Relaxed structures: Y3Sc2GaN6

One point defect at a time was put into Y3Sc2GaN6: Ga-on-Sc antisite (site 1 of 2); Y vacancy (site 3 of 3); Sc-on-Y antisite (site 3 of 3). The perfect cell has 36 atoms. Its lattice was held, and the atoms relaxed.

A neutral Ga-on-Sc antisite (site 1 of 2) in Y3Sc2GaN6 (P3m1), 36-atom cell, relaxed in PBEsol (Quantum ESPRESSO):
{"group": "P31m", "cell": {"a": 5.701, "c": 15.863}, "sites": [["Ga", "1a", 0, 0, 0.5005], ["Ga", "3c", 0, 0.6845, 0.6571], ["N", "1a", 0, 0, 0.2679], ["N", "1a", 0, 0, 0.7301], ["N", "2b", "1/3", "2/3", 0.2666], ["N", "2b", "1/3", "2/3", 0.7267], ["N", "3c", 0, 0.3138, 0.5806], ["N", "3c", 0, 0.3333, 0.0865], ["N", "3c", 0, 0.6627, 0.426], ["N", "3c", 0, 0.6668, 0.9055], ["Sc", "2b", "1/3", "2/3", 0.5097], ["Sc", "3c", 0, 0.3331, 0.3493], ["Y", "1a", 0, 0, 0.9978], ["Y", "2b", "1/3", "2/3", 0.9979], ["Y", "3c", 0, 0.3355, 0.8166], ["Y", "3c", 0, 0.6666, 0.1789]]}

A neutral Y vacancy (site 3 of 3) in Y3Sc2GaN6 (P3m1), 36-atom cell, spin-polarized, relaxed in PBEsol (Quantum ESPRESSO):
{"group": "P31m", "cell": {"a": 5.701, "c": 15.863}, "sites": [["Ga", "1a", 0, 0, 0.6562], ["Ga", "2b", "1/3", "2/3", 0.6568], ["N", "1a", 0, 0, 0.4266], ["N", "1a", 0, 0, 0.9051], ["N", "2b", "1/3", "2/3", 0.4306], ["N", "2b", "1/3", "2/3", 0.904], ["N", "3c", 0, 0.3333, 0.7283], ["N", "3c", 0, 0.3582, 0.2743], ["N", "3c", 0, 0.6418, 0.0814], ["N", "3c", 0, 0.6677, 0.5836], ["Sc", "3c", 0, 0.337, 0.505], ["Sc", "3c", 0, 0.6752, 0.3431], ["Y", "2b", "1/3", "2/3", 0.1777], ["Y", "3c", 0, 0.3276, 0.9997], ["Y", "3c", 0, 0.665, 0.8168]]}

A neutral Sc-on-Y antisite (site 3 of 3) in Y3Sc2GaN6 (P3m1), 36-atom cell, relaxed in PBEsol (Quantum ESPRESSO):
{"group": "P31m", "cell": {"a": 5.701, "c": 15.863}, "sites": [["Ga", "1a", 0, 0, 0.6572], ["Ga", "2b", "1/3", "2/3", 0.6575], ["N", "1a", 0, 0, 0.4245], ["N", "1a", 0, 0, 0.9077], ["N", "2b", "1/3", "2/3", 0.4242], ["N", "2b", "1/3", "2/3", 0.9075], ["N", "3c", 0, 0.322, 0.2635], ["N", "3c", 0, 0.3334, 0.7292], ["N", "3c", 0, 0.6667, 0.5821], ["N", "3c", 0, 0.6739, 0.0891], ["Sc", "1a", 0, 0, 0.1778], ["Sc", "3c", 0, 0.3343, 0.5063], ["Sc", "3c", 0, 0.6706, 0.3455], ["Y", "2b", "1/3", "2/3", 0.178], ["Y", "3c", 0, 0.3328, 0.9996], ["Y", "3c", 0, 0.6667, 0.8177]]}
